Tetragonal CrMn2Ni5 from first principles

This crystal was modelled from CrFe2Ni5 (I4/mmm) by replacing Fe by Mn.

We optimised the atoms and lattice with plane-wave PBEsol in our DFT code, keeping the symmetry. For comparison we relaxed it with the machine-learned potential PET-OMat-S.

Computing times, on virtual CPUs of a shared AMD EPYC server
Method | k-points | One run
PBEsol (our DFT code) | 10×10×10 | 92 s on 1 CPU
TM (VASP) | 10×10×10 | not given
PET-OMat-S | n/a | under 1 s on 1 CPU
PBEsol+DMFT (w2dynamics) | 10×10×10 | not given
One run is the wall time to compute the 8-atom cell from scratch, at fixed geometry with those k-points, plus any analysis of its bands, orbitals and charges, which differs between methods. DMFT's k-points and times are for primitive cells, which can have fewer atoms, and one run covers its bands and all the iterations of its loop.

The formation energy's elemental references include antiferromagnetic fcc Mn. Bulk CrMn2Ni5 was computed with parallel spins. At its relaxed geometry under PBEsol, one antiparallel start ends about 50 meV per magnetic atom higher, and no other order was tried.

Property | Method and value
Formation energy (eV/atom) | PET-OMat-S gives −0.073
Volume per atom (Å³) | PET-OMat-S gives 11.52
Bulk modulus (GPa) | PET-OMat-S gives 177

r2SCAN in our DFT code has no result, as it relaxes the crystal to another structure. The hybrid HSE06 in our DFT code has no result, as its electronic state failed the program's own checks. Dynamical mean-field theory (PBEsol+DMFT in w2dynamics; U = 4.5 eV and J = 0.7 eV on Cr d; U = 6 eV and J = 0.76 eV on Mn d; U = 8.5 eV and J = 0.93 eV on Ni d) describes the paramagnet at 600 K. Such results depend on U and J. The paramagnet is a bad metal, in which d electrons of Mn scatter too strongly to form quasiparticles, so it has no mass enhancement. It has unscreened d moments of up to 2.9 μB.

At 0 K, PBEsol finds no imaginary vibration at the zone centre.

{"space_group": "I4/mmm (No. 139)", "abc_angstrom": [4.938, 4.938, 7.151], "angles": [90, 90, 90], "sites": [["Cr", "2a", 0, 0, 0], ["Mn", "4c", 0, 0.5, 0], ["Ni", "2b", 0, 0, 0.5], ["Ni", "8f", 0.25, 0.25, 0.25]]}